Relaxed structures: HfPtS4

Sheets with different numbers of (100) layers were taken from layered HfPtS4, stacked as in the bulk. Indices refer to the conventional cell of the ordered crystal (C2/m). On the hexagonal axes of the simpler crystal in which Hf and Pt aren't told apart, (100) is of the type {0001}. Each sheet stands free in vacuum, and its atoms and in-plane lattice relaxed.

HfPtS4 (C2/m), relaxed in r2SCAN+D3(BJ) (VASP):
{"group": "C2/m", "cell": {"a": 13.192, "b": 3.576, "c": 12.03, "beta": 117.56}, "sites": [["Hf", "4i", 0.241, 0.5, 0.1262], ["Pt", "4i", 0.247, 0, 0.3735], ["S", "4i", 0.1172, 0, 0.1482], ["S", "4i", 0.1301, 0.5, 0.8892], ["S", "4i", 0.1365, 0, 0.6388], ["S", "4i", 0.1428, 0.5, 0.4057]]}

HfPtS4 (C2/m), relaxed in rev-vdW-DF2 (Quantum ESPRESSO):
{"group": "C2/m", "cell": {"a": 13.212, "b": 3.593, "c": 12.019, "beta": 117.7}, "sites": [["Hf", "4i", 0.2398, 0.5, 0.1262], ["Pt", "4i", 0.2464, 0, 0.3724], ["S", "4i", 0.1136, 0, 0.1453], ["S", "4i", 0.1294, 0.5, 0.8873], ["S", "4i", 0.1353, 0, 0.6376], ["S", "4i", 0.1417, 0.5, 0.4048]]}

HfPtS4 (C2/m), relaxed in LDA (SIESTA):
{"group": "C2/m", "cell": {"a": 12.791, "b": 3.535, "c": 11.767, "beta": 118.08}, "sites": [["Hf", "4i", 0.2384, 0.5, 0.1257], ["Pt", "4i", 0.2455, 0, 0.3705], ["S", "4i", 0.107, 0, 0.1401], ["S", "4i", 0.1265, 0.5, 0.8844], ["S", "4i", 0.1314, 0, 0.6364], ["S", "4i", 0.1371, 0.5, 0.4026]]}

A sheet of HfPtS4 (C2/m), 1 layer, relaxed in r2SCAN+D3(BJ) (VASP):
12
Lattice="3.58 0 0 0 12.0098 0 0 0 16.1962" pbc="T T F"
S 0 1.064 6.563
S 0 6.818 6.735
S 1.79 9.9 6.684
S 1.79 3.975 6.853
Hf 1.79 0.05 8.02
Pt 0 2.975 8.085
Pt 1.79 5.974 8.111
Hf 0 8.899 8.177
S 0 4.973 9.343
S 1.79 2.131 9.462
S 0 11.059 9.512
S 1.79 7.885 9.633

A sheet of HfPtS4 (C2/m), 1 layer, relaxed in rev-vdW-DF2 (Quantum ESPRESSO):
12
Lattice="3.5943 0 0 0 11.9819 0 0 0 16.1962" pbc="T T F"
S 0 1.057 6.527
S 0 6.798 6.715
S 1.797 9.865 6.678
S 1.797 3.963 6.843
Hf 1.797 0.059 8.009
Pt 0 2.957 8.084
Pt 1.797 5.971 8.112
Hf 0 8.869 8.187
S 0 4.965 9.353
S 1.797 2.13 9.481
S 0 11.045 9.518
S 1.797 7.871 9.669

A sheet of HfPtS4 (C2/m), 1 layer, relaxed in LDA (SIESTA):
12
Lattice="3.5362 0 0 0 11.6984 0 0 0 16.1962" pbc="T T F"
S 0 1.017 6.512
S 0 6.643 6.704
S 1.768 9.619 6.697
S 1.768 3.865 6.838
Hf 1.768 0.066 8.001
Pt 0 2.87 8.084
Pt 1.768 5.847 8.112
Hf 0 8.651 8.195
S 0 4.852 9.358
S 1.768 2.073 9.492
S 0 10.796 9.499
S 1.768 7.7 9.684

A sheet of HfPtS4 (C2/m), 2 layers, relaxed in r2SCAN+D3(BJ) (VASP):
24
Lattice="3.5795 0 0 0 12.0157 0 0 0 22.0273" pbc="T T F"
S 0 1.021 6.524
S 1.79 9.829 6.64
S 0 6.726 6.76
S 1.79 3.907 6.881
Hf 1.79 11.999 7.962
Pt 0 2.895 8.099
Pt 1.79 5.897 8.145
Hf 0 8.846 8.147
S 0 4.889 9.378
S 1.79 2.02 9.452
S 0 11.009 9.457
S 1.79 7.849 9.612
S 1.79 10.057 12.415
S 0 1.001 12.649
S 1.79 3.871 12.575
S 0 6.897 12.57
Pt 0 2.996 13.928
Hf 0 9.06 13.88
Pt 1.79 12.009 13.882
Hf 1.79 5.908 14.065
S 1.79 1.983 15.146
S 0 11.18 15.267
S 1.79 8.078 15.387
S 0 4.87 15.503

A sheet of HfPtS4 (C2/m), 2 layers, relaxed in rev-vdW-DF2 (Quantum ESPRESSO):
24
Lattice="3.5956 0 0 0 11.9959 0 0 0 22.0273" pbc="T T F"
S 0 1.006 6.489
S 1.798 9.785 6.637
S 0 6.695 6.754
S 1.798 3.885 6.882
Hf 1.798 11.974 7.948
Pt 0 2.865 8.106
Pt 1.798 5.882 8.159
Hf 0 8.812 8.165
S 0 4.868 9.402
S 1.798 1.999 9.477
S 0 10.993 9.466
S 1.798 7.833 9.657
S 1.798 10.044 12.37
S 0 1.013 12.626
S 1.798 3.882 12.551
S 0 6.884 12.561
Pt 0 3.016 13.921
Hf 0 9.065 13.862
Pt 1.798 11.994 13.868
Hf 1.798 5.903 14.079
S 1.798 1.996 15.146
S 0 11.181 15.273
S 1.798 8.092 15.39
S 0 4.874 15.538

A sheet of HfPtS4 (C2/m), 2 layers, relaxed in LDA (SIESTA):
24
Lattice="3.5392 0 0 0 11.7477 0 0 0 22.0273" pbc="T T F"
S 0 0.992 6.618
S 1.77 9.569 6.778
S 0 6.541 6.911
S 1.77 3.798 7.054
Hf 1.77 11.728 8.062
Pt 0 2.782 8.276
Pt 1.77 5.771 8.335
Hf 0 8.627 8.296
S 1.77 1.913 9.636
S 0 4.763 9.58
S 0 10.776 9.572
S 1.77 7.709 9.804
S 1.77 9.797 12.223
S 0 0.996 12.447
S 1.77 3.846 12.391
S 0 6.731 12.455
Hf 0 8.879 13.731
Pt 1.77 11.736 13.692
Pt 0 2.977 13.751
Hf 1.77 5.779 13.965
S 1.77 1.961 14.973
S 0 10.966 15.116
S 1.77 7.938 15.249
S 0 4.767 15.41
